Relaxed structures: Pb2HfTiO6

Biaxial strain was applied to Pb2HfTiO6 in the (001) plane. Positive strain is tensile. The atoms and the rest of the lattice relaxed, so that the only stress is the imposed one.

Pb2HfTiO6 (Fm-3m), -1% biaxial strain in the (001) plane, relaxed in r2SCAN (VASP):
{"group": "I4/mmm", "cell": {"a": 5.637, "c": 8.11}, "sites": [["Hf", "2a", 0, 0, 0], ["O", "4e", 0, 0, 0.2555], ["O", "8h", 0.2435, 0.2435, 0.5], ["Pb", "4d", 0, 0.5, 0.25], ["Ti", "2b", 0, 0, 0.5]]}

Pb2HfTiO6 (Fm-3m), -1% biaxial strain in the (001) plane, relaxed in LDA (Quantum ESPRESSO):
{"group": "I4/mmm", "cell": {"a": 5.573, "c": 8.016}, "sites": [["Hf", "2a", 0, 0, 0], ["O", "4e", 0, 0, 0.2564], ["O", "8h", 0.2428, 0.2428, 0.5], ["Pb", "4d", 0, 0.5, 0.25], ["Ti", "2b", 0, 0, 0.5]]}

Pb2HfTiO6 (Fm-3m), +1% biaxial strain in the (001) plane, relaxed in r2SCAN (VASP):
{"group": "I4/mmm", "cell": {"a": 5.751, "c": 7.999}, "sites": [["Hf", "2a", 0, 0, 0], ["O", "4e", 0, 0, 0.2567], ["O", "8h", 0.2443, 0.2443, 0.5], ["Pb", "4d", 0, 0.5, 0.25], ["Ti", "2b", 0, 0, 0.5]]}

Pb2HfTiO6 (Fm-3m), +1% biaxial strain in the (001) plane, relaxed in LDA (Quantum ESPRESSO):
{"group": "I4/mmm", "cell": {"a": 5.686, "c": 7.913}, "sites": [["Hf", "2a", 0, 0, 0], ["O", "4e", 0, 0, 0.2574], ["O", "8h", 0.2435, 0.2435, 0.5], ["Pb", "4d", 0, 0.5, 0.25], ["Ti", "2b", 0, 0, 0.5]]}

Pb2HfTiO6 (Fm-3m), +2% biaxial strain in the (001) plane, relaxed in r2SCAN (VASP):
{"group": "I4/mmm", "cell": {"a": 5.808, "c": 7.949}, "sites": [["Hf", "2a", 0, 0, 0], ["O", "4e", 0, 0, 0.2572], ["O", "8h", 0.2447, 0.2447, 0.5], ["Pb", "4d", 0, 0.5, 0.25], ["Ti", "2b", 0, 0, 0.5]]}

Pb2HfTiO6 (Fm-3m), +2% biaxial strain in the (001) plane, relaxed in LDA (Quantum ESPRESSO):
{"group": "I4/mmm", "cell": {"a": 5.742, "c": 7.866}, "sites": [["Hf", "2a", 0, 0, 0], ["O", "4e", 0, 0, 0.2579], ["O", "8h", 0.2439, 0.2439, 0.5], ["Pb", "4d", 0, 0.5, 0.25], ["Ti", "2b", 0, 0, 0.5]]}

Pb2HfTiO6 (Fm-3m), +2% biaxial strain in the (001) plane, other dimensions held, relaxed in r2SCAN (VASP):
{"group": "I4/mmm", "cell": {"a": 5.808, "c": 8.052}, "sites": [["Hf", "2a", 0, 0, 0], ["O", "4e", 0, 0, 0.2567], ["O", "8h", 0.2445, 0.2445, 0.5], ["Pb", "4d", 0, 0.5, 0.25], ["Ti", "2b", 0, 0, 0.5]]}

Pb2HfTiO6 (Fm-3m), +2% biaxial strain in the (001) plane, other dimensions held, relaxed in LDA (Quantum ESPRESSO):
{"group": "I4/mmm", "cell": {"a": 5.742, "c": 7.962}, "sites": [["Hf", "2a", 0, 0, 0], ["O", "4e", 0, 0, 0.2575], ["O", "8h", 0.2437, 0.2437, 0.5], ["Pb", "4d", 0, 0.5, 0.25], ["Ti", "2b", 0, 0, 0.5]]}
